Cubic VIrSn from first principles

VIrSn was modelled from VIrSi (F-43m) by replacing Si by Sn.

Method
r2SCAN: meta-GGA DFT (VASP), gave the structure
HSE06: hybrid DFT (VASP), relaxed for itself
PBEsol: plane-wave DFT (VASP), relaxed for itself

Computing times, on virtual CPUs of a shared AMD EPYC server
Method | k-points | One run
r2SCAN (VASP) | 9×9×9 | not given
PBEsol (VASP) | 9×9×9 | not given
rSCAN (GPAW) | 9×9×9 | 2 min on 2 CPUs
HSE06 (VASP) | 4×4×4 | not given
RPA@r2SCAN (VASP) | n/a | not given
PBEsol+DMFT (w2dynamics) | 18×18×18 | not given
One run is the wall time to compute the 3-atom cell from scratch, at fixed geometry with those k-points, plus any analysis of its bands, orbitals and charges, which differs between methods. Semilocal runs correct the energies, forces and stresses of HSE06 (VASP) for a coarse k-mesh, and a single run's time leaves them out. The RPA's time for a cell covers about twenty starts of its program, on the primitive cell and several k-meshes, which count as one run. DMFT's k-points and times are for primitive cells, which can have fewer atoms, and one run covers its bands and all the iterations of its loop.

Spin-orbit coupling is left out of the properties listed below, though the crystal holds Ir. For the thermal conductivity, force constants were fitted to randomly displaced supercells, with k-meshes of their own, for the phonons' Boltzmann equation with three-phonon, four-phonon and isotope scattering. The crystal is perfect, ordered and at its 0 K volume, and conduction and scattering by electrons are left out. With r2SCAN or PBEsol, half of about 90 measured crystals came within a fifth and nine in ten within a factor of 2, not counting the softest and most anharmonic, for which no value is given. Where no program gave Born charges under r2SCAN, PBEsol's were used, which in eleven tests changed a value by up to 4%. A learned potential lacks long-range dipole forces, and is typically 10 to 25% from DFT. The HSE06 k-mesh is coarse, which can put its gap about 0.05 eV off.

Structure
The crystal is cubic (F-43m). Its primitive cell in fractional coordinates:
a, b, c = 4.281, 4.281, 4.281 Å; α, β, γ = 60°, 60°, 60°
Sn 0.5 0.5 0.5
V 0 0 0
Ir 0.75 0.75 0.75

Stability
At 0 K, r2SCAN finds no imaginary vibration at the zone centre. The RPA's numerical error is about 5 meV per atom in a crystal with a clear gap and 15 in one without, or at times three times that, so it doesn't resolve smaller differences. In RPA@r2SCAN (VASP), at the r2SCAN geometry, this crystal's formation energy from the elements is −0.379 eV/atom.

Properties
Band gap (eV): r2SCAN gives 0.56, HSE06 gives 1.27, PBEsol gives 0.31
Formation energy (eV/atom): r2SCAN gives −0.414, HSE06 gives −0.479, PBEsol gives −0.306
Volume per atom (Å³): r2SCAN gives 18.50, HSE06 gives 18.27, PBEsol gives 18.19
Mean lattice thermal conductivity at 300 K (W/(m K)): r2SCAN gives 14.2

In r2SCAN the gap is indirect; the valence edge is mainly V d and Ir d; the conduction edge is mainly V d. The machine-learned potential PET-OMat-S disagrees on the mean lattice thermal conductivity at 300 K, giving 8.0 W/(m K). Dynamical mean-field theory (PBEsol+DMFT in w2dynamics; U = 4.9 eV and J = 0.64 eV on V d) describes the paramagnet at 600 K. Such results depend on U and J, and a gap is typically 0.6 eV off. The paramagnet is an insulator, whose states are 57% V d just below the gap and 84% just above. It has a gap of about 0.3 eV and no large unscreened d moment.